Relaxed structures: GaAlAs2

One point defect at a time was put into GaAlAs2: Al vacancy (site 2 of 3); Al vacancy (site 3 of 3); As vacancy (site 2 of 6). The perfect cell has 36 atoms. Its lattice was held, and the atoms relaxed.

A neutral As vacancy (site 2 of 6) in GaAlAs2 (P3m1), 36-atom cell, spin-polarized, relaxed in r2SCAN (VASP):
{"group": "P31m", "cell": {"a": 6.926, "c": 19.769}, "sites": [["Al", "1a", 0, 0, 0.1676], ["Al", "1a", 0, 0, 0.4987], ["Al", "2b", "1/3", "2/3", 0.1653], ["Al", "2b", "1/3", "2/3", 0.5056], ["Al", "3c", 0, 0.664, 0.3346], ["As", "1a", 0, 0, 0.0419], ["As", "1a", 0, 0, 0.3741], ["As", "2b", "1/3", "2/3", 0.0391], ["As", "2b", "1/3", "2/3", 0.3787], ["As", "2b", "1/3", "2/3", 0.7066], ["As", "3c", 0, 0.6648, 0.2086], ["As", "3c", 0, 0.6682, 0.8712], ["As", "3c", 0, 0.6734, 0.5456], ["Ga", "1a", 0, 0, 0.8267], ["Ga", "2b", "1/3", "2/3", 0.8294], ["Ga", "3c", 0, 0.6703, 0.9971], ["Ga", "3c", 0, 0.7021, 0.6726]]}

A neutral As vacancy (site 2 of 6) in GaAlAs2 (P3m1), 36-atom cell, spin-polarized, relaxed in PBEsol (GPAW) (doubtful):
{"group": "P31m", "cell": {"a": 6.947, "c": 19.804}, "sites": [["Al", "1a", 0, 0, 0.1686], ["Al", "1a", 0, 0, 0.4984], ["Al", "2b", "1/3", "2/3", 0.1641], ["Al", "2b", "1/3", "2/3", 0.5075], ["Al", "3c", 0, 0.6626, 0.335], ["As", "1a", 0, 0, 0.043], ["As", "1a", 0, 0, 0.3738], ["As", "2b", "1/3", "2/3", 0.0375], ["As", "2b", "1/3", "2/3", 0.3803], ["As", "2b", "1/3", "2/3", 0.7088], ["As", "3c", 0, 0.6634, 0.2086], ["As", "3c", 0, 0.6753, 0.5474], ["As", "3c", 0, 0.6774, 0.8694], ["Ga", "1a", 0, 0, 0.8104], ["Ga", "2b", "1/3", "2/3", 0.8324], ["Ga", "3c", 0, 0.6732, 0.9956], ["Ga", "3c", 0, 0.6991, 0.6747]]}
